Relaxed structures: Ag3AuCu2Sn2

Biaxial strain was applied to Ag3AuCu2Sn2 in the (001) plane. Positive strain is tensile. Indices refer to the conventional cell of the ordered crystal (Amm2). On the hexagonal axes of the simpler crystal in which Cu and Au aren't told apart, (001) is of the type {10-10}. The atoms and the rest of the lattice relaxed, so that the only stress is the imposed one.

Ag3AuCu2Sn2 (Amm2), relaxed in rSCAN (VASP):
{"group": "Amm2", "cell": {"a": 4.623, "b": 5.989, "c": 10.06}, "sites": [["Ag", "2a", 0, 0, 0.1643], ["Ag", "4d", 0, 0.2443, 0.9235], ["Au", "2b", 0.5, 0, 0.8284], ["Cu", "4e", 0.5, 0.2197, 0.0813], ["Sn", "2a", 0, 0, 0.6614], ["Sn", "2b", 0.5, 0, 0.3362]]}

Ag3AuCu2Sn2 (Amm2), relaxed in PBE (CP2K):
{"group": "Amm2", "cell": {"a": 4.703, "b": 6.106, "c": 10.137}, "sites": [["Ag", "2a", 0, 0, 0.1645], ["Ag", "4d", 0, 0.2415, 0.9226], ["Au", "2b", 0.5, 0, 0.8299], ["Cu", "4e", 0.5, 0.2163, 0.0807], ["Sn", "2a", 0, 0, 0.6605], ["Sn", "2b", 0.5, 0, 0.3384]]}

Ag3AuCu2Sn2 (Amm2), -0.75% biaxial strain in the (001) plane, relaxed in PBEsol (VASP):
{"group": "Amm2", "cell": {"a": 4.562, "b": 5.874, "c": 10.056}, "sites": [["Ag", "2a", 0, 0, 0.1635], ["Ag", "4d", 0, 0.2457, 0.9236], ["Au", "2b", 0.5, 0, 0.8306], ["Cu", "4e", 0.5, 0.2261, 0.0812], ["Sn", "2a", 0, 0, 0.6619], ["Sn", "2b", 0.5, 0, 0.3344]]}

Ag3AuCu2Sn2 (Amm2), -0.75% biaxial strain in the (001) plane, relaxed in rSCAN (VASP):
{"group": "Amm2", "cell": {"a": 4.589, "b": 5.945, "c": 10.166}, "sites": [["Ag", "2a", 0, 0, 0.1634], ["Ag", "4d", 0, 0.2456, 0.9244], ["Au", "2b", 0.5, 0, 0.8299], ["Cu", "4e", 0.5, 0.2237, 0.0809], ["Sn", "2a", 0, 0, 0.662], ["Sn", "2b", 0.5, 0, 0.3341]]}

Ag3AuCu2Sn2 (Amm2), -0.75% biaxial strain in the (001) plane, relaxed in PBE (CP2K):
{"group": "Amm2", "cell": {"a": 4.666, "b": 6.063, "c": 10.247}, "sites": [["Ag", "2a", 0, 0, 0.1635], ["Ag", "4d", 0, 0.243, 0.9234], ["Au", "2b", 0.5, 0, 0.8313], ["Cu", "4e", 0.5, 0.2184, 0.0805], ["Sn", "2a", 0, 0, 0.6613], ["Sn", "2b", 0.5, 0, 0.3363]]}

Ag3AuCu2Sn2 (Amm2), -1.5% biaxial strain in the (001) plane, relaxed in PBEsol (VASP):
{"group": "Amm2", "cell": {"a": 4.528, "b": 5.83, "c": 10.162}, "sites": [["Ag", "2a", 0, 0, 0.1624], ["Ag", "4d", 0, 0.247, 0.9245], ["Au", "2b", 0.5, 0, 0.8318], ["Cu", "4e", 0.5, 0.2289, 0.081], ["Sn", "2a", 0, 0, 0.6625], ["Sn", "2b", 0.5, 0, 0.3322]]}

Ag3AuCu2Sn2 (Amm2), -1.5% biaxial strain in the (001) plane, relaxed in rSCAN (VASP):
{"group": "Amm2", "cell": {"a": 4.554, "b": 5.9, "c": 10.271}, "sites": [["Ag", "2a", 0, 0, 0.1624], ["Ag", "4d", 0, 0.2468, 0.9252], ["Au", "2b", 0.5, 0, 0.8309], ["Cu", "4e", 0.5, 0.2252, 0.0809], ["Sn", "2a", 0, 0, 0.6624], ["Sn", "2b", 0.5, 0, 0.3322]]}

Ag3AuCu2Sn2 (Amm2), -1.5% biaxial strain in the (001) plane, relaxed in PBE (CP2K):
{"group": "Amm2", "cell": {"a": 4.631, "b": 6.017, "c": 10.362}, "sites": [["Ag", "2a", 0, 0, 0.1621], ["Ag", "4d", 0, 0.2451, 0.9244], ["Au", "2b", 0.5, 0, 0.8334], ["Cu", "4e", 0.5, 0.2231, 0.0799], ["Sn", "2a", 0, 0, 0.6625], ["Sn", "2b", 0.5, 0, 0.3334]]}

Ag3AuCu2Sn2 (Amm2), -2.25% biaxial strain in the (001) plane, relaxed in PBEsol (VASP):
{"group": "Amm2", "cell": {"a": 4.493, "b": 5.785, "c": 10.271}, "sites": [["Ag", "2a", 0, 0, 0.1613], ["Ag", "4d", 0, 0.2482, 0.9254], ["Au", "2b", 0.5, 0, 0.8331], ["Cu", "4e", 0.5, 0.2321, 0.0808], ["Sn", "2a", 0, 0, 0.6631], ["Sn", "2b", 0.5, 0, 0.3301]]}

Ag3AuCu2Sn2 (Amm2), -2.25% biaxial strain in the (001) plane, relaxed in rSCAN (VASP):
{"group": "Amm2", "cell": {"a": 4.519, "b": 5.855, "c": 10.384}, "sites": [["Ag", "2a", 0, 0, 0.1613], ["Ag", "4d", 0, 0.2479, 0.9261], ["Au", "2b", 0.5, 0, 0.8322], ["Cu", "4e", 0.5, 0.2295, 0.0806], ["Sn", "2a", 0, 0, 0.6629], ["Sn", "2b", 0.5, 0, 0.3302]]}

Ag3AuCu2Sn2 (Amm2), -2.25% biaxial strain in the (001) plane, relaxed in PBE (CP2K):
{"group": "Amm2", "cell": {"a": 4.596, "b": 5.971, "c": 10.479}, "sites": [["Ag", "2a", 0, 0, 0.1608], ["Ag", "4d", 0, 0.2467, 0.9254], ["Au", "2b", 0.5, 0, 0.835], ["Cu", "4e", 0.5, 0.225, 0.0795], ["Sn", "2a", 0, 0, 0.6633], ["Sn", "2b", 0.5, 0, 0.3311]]}

Ag3AuCu2Sn2 (Amm2), -2.25% biaxial strain in the (001) plane, other dimensions held, relaxed in PBEsol (VASP):
{"group": "Amm2", "cell": {"a": 4.493, "b": 5.785, "c": 9.947}, "sites": [["Ag", "2a", 0, 0, 0.1632], ["Ag", "4d", 0, 0.2468, 0.9234], ["Au", "2b", 0.5, 0, 0.831], ["Cu", "4e", 0.5, 0.2311, 0.0818], ["Sn", "2a", 0, 0, 0.6618], ["Sn", "2b", 0.5, 0, 0.3337]]}

Ag3AuCu2Sn2 (Amm2), -2.25% biaxial strain in the (001) plane, other dimensions held, relaxed in rSCAN (VASP):
{"group": "Amm2", "cell": {"a": 4.519, "b": 5.855, "c": 10.058}, "sites": [["Ag", "2a", 0, 0, 0.163], ["Ag", "4d", 0, 0.2466, 0.924], ["Au", "2b", 0.5, 0, 0.8305], ["Cu", "4e", 0.5, 0.2298, 0.0818], ["Sn", "2a", 0, 0, 0.6617], ["Sn", "2b", 0.5, 0, 0.3333]]}

Ag3AuCu2Sn2 (Amm2), -2.25% biaxial strain in the (001) plane, other dimensions held, relaxed in PBE (CP2K):
{"group": "Amm2", "cell": {"a": 4.596, "b": 5.971, "c": 10.135}, "sites": [["Ag", "2a", 0, 0, 0.1632], ["Ag", "4d", 0, 0.2442, 0.9231], ["Au", "2b", 0.5, 0, 0.8314], ["Cu", "4e", 0.5, 0.2245, 0.0813], ["Sn", "2a", 0, 0, 0.661], ["Sn", "2b", 0.5, 0, 0.3357]]}
